Relaxed structures: MnAl6

In MnAl6, one Mn atom in 6 was replaced by Ag or Cd. All runs used one cell of 42 atoms, in which the atoms and the lattice relaxed.

Ag substituting for Mn in MnAl6 (Cmcm), 1 in 6, relaxed in r2SCAN:
{"group": "Amm2", "cell": {"a": 8.805, "b": 7.47, "c": 19.415}, "sites": [["Ag", "2a", 0, 0, 0.6619], ["Al", "4c", 0.1484, 0, 0.2145], ["Al", "4c", 0.1546, 0, 0.8824], ["Al", "4c", 0.1549, 0, 0.5446], ["Al", "4c", 0.3488, 0, 0.7842], ["Al", "4c", 0.351, 0, 0.4496], ["Al", "4c", 0.3518, 0, 0.1179], ["Al", "4d", 0, 0.1756, 0.0929], ["Al", "4d", 0, 0.1846, 0.4292], ["Al", "4d", 0, 0.1905, 0.7738], ["Al", "4e", 0.5, 0.1812, 0.9032], ["Al", "4e", 0.5, 0.1816, 0.2383], ["Al", "4e", 0.5, 0.182, 0.5678], ["Al", "8f", 0.2497, 0.1754, 0.9998], ["Al", "8f", 0.2522, 0.1741, 0.3338], ["Al", "8f", 0.261, 0.1816, 0.6657], ["Mn", "2a", 0, 0, 0.3209], ["Mn", "2a", 0, 0, 0.9856], ["Mn", "2b", 0.5, 0, 0.0134], ["Mn", "2b", 0.5, 0, 0.3456], ["Mn", "2b", 0.5, 0, 0.6787]]}

Ag substituting for Mn in MnAl6 (Cmcm), 1 in 6, relaxed in PBEsol:
{"group": "Amm2", "cell": {"a": 8.816, "b": 7.473, "c": 19.471}, "sites": [["Ag", "2a", 0, 0, 0.6617], ["Al", "4c", 0.1483, 0, 0.2142], ["Al", "4c", 0.1545, 0, 0.8823], ["Al", "4c", 0.1548, 0, 0.5447], ["Al", "4c", 0.3487, 0, 0.7843], ["Al", "4c", 0.3509, 0, 0.4497], ["Al", "4c", 0.3518, 0, 0.118], ["Al", "4d", 0, 0.1754, 0.0927], ["Al", "4d", 0, 0.1841, 0.4289], ["Al", "4d", 0, 0.19, 0.7733], ["Al", "4e", 0.5, 0.1808, 0.9035], ["Al", "4e", 0.5, 0.1811, 0.2387], ["Al", "4e", 0.5, 0.1816, 0.5681], ["Al", "8f", 0.2498, 0.1754, 0.9998], ["Al", "8f", 0.2523, 0.174, 0.3337], ["Al", "8f", 0.261, 0.1814, 0.6658], ["Mn", "2a", 0, 0, 0.3205], ["Mn", "2a", 0, 0, 0.9852], ["Mn", "2b", 0.5, 0, 0.0137], ["Mn", "2b", 0.5, 0, 0.346], ["Mn", "2b", 0.5, 0, 0.679]]}

Ag substituting for Mn in MnAl6 (Cmcm), 1 in 6, relaxed in HSE06:
{"group": "Amm2", "cell": {"a": 8.81, "b": 7.472, "c": 19.461}, "sites": [["Ag", "2b", 0.5, 0, 0.3383], ["Al", "4c", 0.1475, 0, 0.8817], ["Al", "4c", 0.1484, 0, 0.5505], ["Al", "4c", 0.1509, 0, 0.2157], ["Al", "4c", 0.3452, 0, 0.456], ["Al", "4c", 0.3458, 0, 0.1179], ["Al", "4c", 0.3523, 0, 0.786], ["Al", "4d", 0, 0.181, 0.7604], ["Al", "4d", 0, 0.1811, 0.0956], ["Al", "4d", 0, 0.1823, 0.4311], ["Al", "4e", 0.5, 0.1748, 0.9086], ["Al", "4e", 0.5, 0.1847, 0.5721], ["Al", "4e", 0.5, 0.1922, 0.2268], ["Al", "8f", 0.2381, 0.1809, 0.3339], ["Al", "8f", 0.2473, 0.1735, 0.6664], ["Al", "8f", 0.2504, 0.1749, 0.0003], ["Mn", "2a", 0, 0, 0.3204], ["Mn", "2a", 0, 0, 0.6532], ["Mn", "2a", 0, 0, 0.9855], ["Mn", "2b", 0.5, 0, 0.0156], ["Mn", "2b", 0.5, 0, 0.68]]}

Ag substituting for Mn in MnAl6 (Cmcm), 1 in 6, relaxed in HSEsol:
{"group": "Amm2", "cell": {"a": 8.759, "b": 7.437, "c": 19.355}, "sites": [["Ag", "2a", 0, 0, 0.6615], ["Al", "4c", 0.1479, 0, 0.2143], ["Al", "4c", 0.1542, 0, 0.8823], ["Al", "4c", 0.1551, 0, 0.5442], ["Al", "4c", 0.349, 0, 0.7842], ["Al", "4c", 0.3515, 0, 0.4494], ["Al", "4c", 0.3523, 0, 0.1181], ["Al", "4d", 0, 0.1748, 0.0916], ["Al", "4d", 0, 0.1846, 0.4281], ["Al", "4d", 0, 0.1921, 0.773], ["Al", "4e", 0.5, 0.181, 0.2395], ["Al", "4e", 0.5, 0.1811, 0.9043], ["Al", "4e", 0.5, 0.1823, 0.5688], ["Al", "8f", 0.2496, 0.1747, 0.9997], ["Al", "8f", 0.2526, 0.1733, 0.3337], ["Al", "8f", 0.2619, 0.1807, 0.6661], ["Mn", "2a", 0, 0, 0.3201], ["Mn", "2a", 0, 0, 0.9846], ["Mn", "2b", 0.5, 0, 0.0144], ["Mn", "2b", 0.5, 0, 0.3466], ["Mn", "2b", 0.5, 0, 0.6795]]}

Cd substituting for Mn in MnAl6 (Cmcm), 1 in 6, relaxed in r2SCAN:
{"group": "Amm2", "cell": {"a": 8.817, "b": 7.479, "c": 19.542}, "sites": [["Al", "4c", 0.1479, 0, 0.2142], ["Al", "4c", 0.1551, 0, 0.544], ["Al", "4c", 0.1573, 0, 0.8833], ["Al", "4c", 0.3476, 0, 0.7831], ["Al", "4c", 0.3504, 0, 0.4489], ["Al", "4c", 0.3524, 0, 0.1175], ["Al", "4d", 0, 0.1754, 0.0916], ["Al", "4d", 0, 0.1849, 0.4291], ["Al", "4d", 0, 0.1922, 0.7796], ["Al", "4e", 0.5, 0.1806, 0.9028], ["Al", "4e", 0.5, 0.1813, 0.2388], ["Al", "4e", 0.5, 0.1815, 0.5666], ["Al", "8f", 0.25, 0.1759, 0.9995], ["Al", "8f", 0.2539, 0.174, 0.3337], ["Al", "8f", 0.2649, 0.1834, 0.6644], ["Cd", "2a", 0, 0, 0.6671], ["Mn", "2a", 0, 0, 0.3211], ["Mn", "2a", 0, 0, 0.9855], ["Mn", "2b", 0.5, 0, 0.0132], ["Mn", "2b", 0.5, 0, 0.3458], ["Mn", "2b", 0.5, 0, 0.6779]]}

Cd substituting for Mn in MnAl6 (Cmcm), 1 in 6, relaxed in PBEsol:
{"group": "Amm2", "cell": {"a": 8.826, "b": 7.483, "c": 19.607}, "sites": [["Al", "4c", 0.1478, 0, 0.2141], ["Al", "4c", 0.155, 0, 0.5441], ["Al", "4c", 0.1571, 0, 0.8831], ["Al", "4c", 0.3474, 0, 0.7832], ["Al", "4c", 0.3501, 0, 0.449], ["Al", "4c", 0.3522, 0, 0.1176], ["Al", "4d", 0, 0.1752, 0.0914], ["Al", "4d", 0, 0.1844, 0.4288], ["Al", "4d", 0, 0.192, 0.7791], ["Al", "4e", 0.5, 0.1802, 0.9031], ["Al", "4e", 0.5, 0.1808, 0.2391], ["Al", "4e", 0.5, 0.1811, 0.5669], ["Al", "8f", 0.25, 0.1758, 0.9995], ["Al", "8f", 0.254, 0.1739, 0.3336], ["Al", "8f", 0.2648, 0.1832, 0.6645], ["Cd", "2a", 0, 0, 0.667], ["Mn", "2a", 0, 0, 0.3208], ["Mn", "2a", 0, 0, 0.9851], ["Mn", "2b", 0.5, 0, 0.0135], ["Mn", "2b", 0.5, 0, 0.3462], ["Mn", "2b", 0.5, 0, 0.6781]]}

Cd substituting for Mn in MnAl6 (Cmcm), 1 in 6, relaxed in HSE06:
{"group": "Amm2", "cell": {"a": 8.82, "b": 7.483, "c": 19.598}, "sites": [["Al", "4c", 0.1472, 0, 0.2138], ["Al", "4c", 0.1554, 0, 0.5434], ["Al", "4c", 0.1565, 0, 0.8829], ["Al", "4c", 0.3479, 0, 0.7832], ["Al", "4c", 0.3508, 0, 0.4487], ["Al", "4c", 0.353, 0, 0.1179], ["Al", "4d", 0, 0.1749, 0.09], ["Al", "4d", 0, 0.1849, 0.4279], ["Al", "4d", 0, 0.1947, 0.7788], ["Al", "4e", 0.5, 0.1805, 0.904], ["Al", "4e", 0.5, 0.1806, 0.24], ["Al", "4e", 0.5, 0.1819, 0.5675], ["Al", "8f", 0.2498, 0.1755, 0.9994], ["Al", "8f", 0.2544, 0.1735, 0.3336], ["Al", "8f", 0.2659, 0.1827, 0.665], ["Cd", "2a", 0, 0, 0.6669], ["Mn", "2a", 0, 0, 0.3202], ["Mn", "2a", 0, 0, 0.9845], ["Mn", "2b", 0.5, 0, 0.0143], ["Mn", "2b", 0.5, 0, 0.347], ["Mn", "2b", 0.5, 0, 0.6788]]}

Cd substituting for Mn in MnAl6 (Cmcm), 1 in 6, relaxed in HSEsol:
{"group": "Amm2", "cell": {"a": 8.769, "b": 7.447, "c": 19.488}, "sites": [["Al", "4c", 0.1475, 0, 0.214], ["Al", "4c", 0.1556, 0, 0.5436], ["Al", "4c", 0.1565, 0, 0.883], ["Al", "4c", 0.3478, 0, 0.7832], ["Al", "4c", 0.3508, 0, 0.4486], ["Al", "4c", 0.3527, 0, 0.1177], ["Al", "4d", 0, 0.1748, 0.0902], ["Al", "4d", 0, 0.1848, 0.428], ["Al", "4d", 0, 0.1946, 0.7786], ["Al", "4e", 0.5, 0.1805, 0.24], ["Al", "4e", 0.5, 0.1805, 0.9038], ["Al", "4e", 0.5, 0.1818, 0.5675], ["Al", "8f", 0.2498, 0.1753, 0.9994], ["Al", "8f", 0.2543, 0.1733, 0.3336], ["Al", "8f", 0.2658, 0.1824, 0.6651], ["Cd", "2a", 0, 0, 0.6666], ["Mn", "2a", 0, 0, 0.3203], ["Mn", "2a", 0, 0, 0.9846], ["Mn", "2b", 0.5, 0, 0.0142], ["Mn", "2b", 0.5, 0, 0.3468], ["Mn", "2b", 0.5, 0, 0.6788]]}
